Relaxed structures: Lu2Sn2O7

In Lu2Sn2O7, a fraction x of the Sn atoms was replaced by Ge. Every composition used one cell of 22 atoms with 4 of these sites, and the atoms and the lattice relaxed.

Lu2Sn2O7 (Fd-3m), relaxed in r2SCAN (VASP):
{"group": "Fd-3m", "origin": 2, "cell": {"a": 10.322}, "sites": [["Lu", "16c", 0, 0, 0], ["O", "8a", 0.125, 0.125, 0.125], ["O", "48f", 0.0902, 0.375, 0.875], ["Sn", "16d", 0, 0, 0.5]]}

Lu4Sn3GeO14 (R-3m), relaxed in PBEsol (VASP):
{"group": "R-3m", "cell": {"a": 7.191, "c": 17.713}, "sites": [["Ge", "3b", 0, 0, 0.5], ["Lu", "3a", 0, 0, 0], ["Lu", "9d", 0, 0.5, 0.5], ["O", "6c", 0, 0, 0.1263], ["O", "18h", 0.0431, 0.5216, 0.3679], ["O", "18h", 0.0667, 0.5334, 0.1135], ["Sn", "9e", 0, 0.5, 0]]}

Lu2SnGeO7 (Imma), relaxed in PBEsol (VASP):
{"group": "Imma", "cell": {"a": 7.103, "b": 7.133, "c": 10.078}, "sites": [["Ge", "4a", 0, 0, 0], ["Lu", "4b", 0, 0, 0.5], ["Lu", "4c", 0.25, 0.25, 0.25], ["O", "4e", 0, 0.25, 0.0685], ["O", "4e", 0, 0.25, 0.373], ["O", "4e", 0, 0.25, 0.6499], ["O", "16j", 0.2006, 0.0299, 0.8762], ["Sn", "4d", 0.25, 0.25, 0.75]]}

Lu4SnGe3O14 (R-3m), relaxed in PBEsol (VASP):
{"group": "R-3m", "cell": {"a": 7.036, "c": 17.227}, "sites": [["Ge", "9e", 0, 0.5, 0], ["Lu", "3a", 0, 0, 0], ["Lu", "9d", 0, 0.5, 0.5], ["O", "6c", 0, 0, 0.1241], ["O", "18h", 0.0392, 0.5196, 0.1094], ["O", "18h", 0.061, 0.5305, 0.3548], ["Sn", "3b", 0, 0, 0.5]]}

Lu2Ge2O7 (Fd-3m), relaxed in r2SCAN (VASP) (doubtful: two programs disagree under PBEsol):
{"group": "Fd-3m", "origin": 2, "cell": {"a": 9.837}, "sites": [["Ge", "16d", 0, 0, 0.5], ["Lu", "16c", 0, 0, 0], ["O", "8a", 0.125, 0.125, 0.125], ["O", "48f", 0.0782, 0.375, 0.875]]}
